Relaxed structures: KSnAs

In KSnAs, every As atom was replaced by P or Sb. Each began in the structure of KSnAs, and the atoms and the lattice relaxed within its symmetry.

KSnAs (P63mc), relaxed in PBEsol (VASP):
{"group": "P6_3mc", "cell": {"a": 4.105, "c": 12.73}, "sites": [["As", "2b", "1/3", "2/3", 0.6726], ["K", "2b", "1/3", "2/3", 0.9953], ["Sn", "2a", 0, 0, 0.2772]]}

KSnAs (P63mc), relaxed in rev-vdW-DF2 (CP2K):
{"group": "P6_3mc", "cell": {"a": 4.208, "c": 12.688}, "sites": [["As", "2b", "1/3", "2/3", 0.6712], ["K", "2b", "1/3", "2/3", 0.9956], ["Sn", "2a", 0, 0, 0.2782]]}

KSnP (P63mc), relaxed in rev-vdW-DF2 (CP2K):
{"group": "P6_3mc", "cell": {"a": 4.066, "c": 12.656}, "sites": [["K", "2b", "1/3", "2/3", 0.9993], ["P", "2b", "1/3", "2/3", 0.6714], ["Sn", "2a", 0, 0, 0.2744]]}

KSnSb (P63mc), relaxed in PBEsol (VASP):
{"group": "P6_3mc", "cell": {"a": 4.365, "c": 13.031}, "sites": [["K", "2b", "1/3", "2/3", 0.9857], ["Sb", "2b", "1/3", "2/3", 0.6747], ["Sn", "2a", 0, 0, 0.2847]]}

KSnSb (P63mc), relaxed in rev-vdW-DF2 (CP2K):
{"group": "P6_3mc", "cell": {"a": 4.483, "c": 12.954}, "sites": [["K", "2b", "1/3", "2/3", 0.9865], ["Sb", "2b", "1/3", "2/3", 0.6728], ["Sn", "2a", 0, 0, 0.2857]]}

KSnP (P63mc), held on the lattice of KSnAs, relaxed in PBEsol (VASP):
{"group": "P6_3mc", "cell": {"a": 4.105, "c": 12.729}, "sites": [["K", "2b", "1/3", "2/3", 0.0002], ["P", "2b", "1/3", "2/3", 0.6736], ["Sn", "2a", 0, 0, 0.2713]]}

KSnP (P63mc), held on the lattice of KSnAs, relaxed in rev-vdW-DF2 (CP2K):
{"group": "P6_3mc", "cell": {"a": 4.208, "c": 12.686}, "sites": [["K", "2b", "1/3", "2/3", 0.0008], ["P", "2b", "1/3", "2/3", 0.6717], ["Sn", "2a", 0, 0, 0.2725]]}
